Computed properties of Nb6CuAsP (P-6)

This crystal was modelled from Zr6CuP2 (P-62m) by replacing Zr by Nb, then replacing 50% of the P by As in an ordered pattern.

PBEsol: plane-wave DFT (our DFT code), gave the structure
HSE06: hybrid DFT (our DFT code), relaxed for itself
MACE-MPA-0: machine-learned potential, relaxed for itself
r2SCAN: meta-GGA DFT (our DFT code), relaxed for itself

Computing times, on virtual CPUs of a shared AMD EPYC server
Method | k-points | One run
PBEsol (our DFT code) | 5×5×9 | 28 s on 1 CPU
r2SCAN (our DFT code) | 5×5×9 | 33 s on 1 CPU
MS-PBEl (VASP) | 5×5×9 | not given
HSE06 (our DFT code) | 5×5×9 | 68 s on 6 CPUs
MACE-MPA-0 | n/a | under 1 s on 1 CPU
PBEsol+DMFT (w2dynamics) | 12×6×6 | not given
One run is the wall time to compute the 9-atom cell from scratch, at fixed geometry with those k-points, plus any analysis of its bands, orbitals and charges, which differs between methods. DMFT's k-points and times are for primitive cells, which can have fewer atoms, and one run covers its bands and all the iterations of its loop.

The formation energy's elemental references include orthorhombic P. HSE06 tends to make a metal's bands too wide and its moments too large, so a GGA is often nearer to measurement. The density of states is a broadened average over interpolated bands, and can be 20% or more from the value at the Fermi level itself.

The crystal is hexagonal (P-6). Its primitive cell in JSON:
{"lattice_angstrom": [[6.9478, 0.0, 0.0], [-3.4739, 6.017, 0.0], [0.0, 0.0, 3.4673]], "species": ["As", "P", "Cu", "Nb", "Nb", "Nb", "Nb", "Nb", "Nb"], "fractional": [[0.3333, 0.6667, 0.5], [0.6667, 0.3333, 0.5], [0.0, 0.0, 0.0], [0.429, 0.0338, 0.0], [0.6048, 0.571, 0.0], [0.9662, 0.3952, 0.0], [0.744, 0.0048, 0.5], [0.2608, 0.256, 0.5], [0.9952, 0.7392, 0.5]]}

Property | PBEsol | HSE06 | MACE-MPA-0 | r2SCAN
Formation energy (eV/atom) | −0.412 | −0.463 | −0.379 | −0.433
Volume per atom (Å³) | 16.11 | 16.32 | 16.24 | 16.49
Density of states within 0.4 eV of E_F (states/eV per atom) | 0.78 | 0.60 | n/a | 0.74

It has no band gap in PBEsol, and the states at the Fermi level are mainly Nb d. It has none in HSE06 either. Dynamical mean-field theory (PBEsol+DMFT in w2dynamics; U = 9.4 eV and J = 0.98 eV on Cu d; U = 3 eV and J = 0.48 eV on Nb d; a static U of 2 eV on As p and 2 eV on P p) describes the paramagnet at 600 K. Such results depend on U and J, and some true Mott insulators stay metals. The paramagnet is a Fermi liquid. It has a mass enhancement of 1.1 and no large unscreened d moment.

At 0 K, PBEsol finds it unstable against strain.